ScZr2Zn (I-4m2)

ScZr2Zn was modelled from ScZr2Al (I-4m2) by replacing Al by Zn.

How was it computed?
The geometry is from r2SCAN (our DFT code, 500 eV cutoff) under symmetry constraints. Values from the hybrid HSE06 (our DFT code) follow a separate relaxation.

Computing times, on virtual CPUs of a shared Intel Xeon server
Method | k-points | One run
r2SCAN (our DFT code) | 11×11×11 | 87 s on 1 CPU
SCAN (GPAW) | 11×11×11 | not given
HSE06 (our DFT code) | 9×9×9 | 71 s on 6 CPUs
One run is the wall time to compute the 4-atom cell from scratch, at fixed geometry with those k-points, plus any analysis of its bands, orbitals and charges, which differs between methods.

The plasma energy is the unscreened one, from the bands' slopes on the Fermi surface, which was sampled on a fine grid of its own, and not on the k-mesh. It is not the plasmon's energy, which is shifted by transitions between bands. Among metals that have been measured, Drude fits to optical data mostly come within 10% of such values for simple and noble metals. They are up to about 40% lower for transition metals and their compounds, and lower still for strongly correlated ones. The mean over directions is a root mean square. The product ρλ of resistivity and mean free path follows from the Fermi surface alone, which was sampled on a fine grid of its own, and not on the k-mesh. It assumes one mean free path λ for all electrons, and gives neither ρ nor λ by itself. The smaller it is, the less resistivity a thin film's or wire's surfaces add. As a guide to real films it is rough: among metals that have been measured, fits to resistivity against thickness match it for some, and are larger for most, at times tenfold. The mean over directions is a harmonic one. HSE06 tends to make a metal's bands too wide and its moments too large, so a GGA is often nearer to measurement.

Where are the atoms?
data_ScZr2Zn
_symmetry_space_group_name_H-M 'I-4m2'
_symmetry_Int_Tables_number 119
_cell_length_a 4.285
_cell_length_b 4.285
_cell_length_c 8.964
_cell_angle_alpha 90
_cell_angle_beta 90
_cell_angle_gamma 90
loop_
_atom_site_label
_atom_site_fract_x
_atom_site_fract_y
_atom_site_fract_z
Zn1 0 0.5 0.25
Sc1 0 0 0
Zr1 0 0 0.5
Zr2 0.5 0 0.25

What does the calculation predict?
Method | Formation energy (eV/atom) | Volume per atom (Å³) | Drude plasma energy (mean over directions), in eV | Resistivity times mean free path, ρλ (mean over directions), in 10⁻¹⁶ Ω m²
r2SCAN | −0.082 | 20.57 | 3.24 | 13.7
HSE06 | −0.032 | 20.86 | n/a | n/a

It has no band gap in r2SCAN, and the states at the Fermi level are mainly Zr d and Sc d. It has none in HSE06 either. LDA in the program GPAW disagrees on the volume per atom, giving 19.00 Å³.

What is known of its stability?
At 0 K, r2SCAN finds it unstable, with imaginary vibration at the zone centre (down to 54i cm⁻¹), though PBEsol in the program VASP finds no imaginary vibration at the zone centre.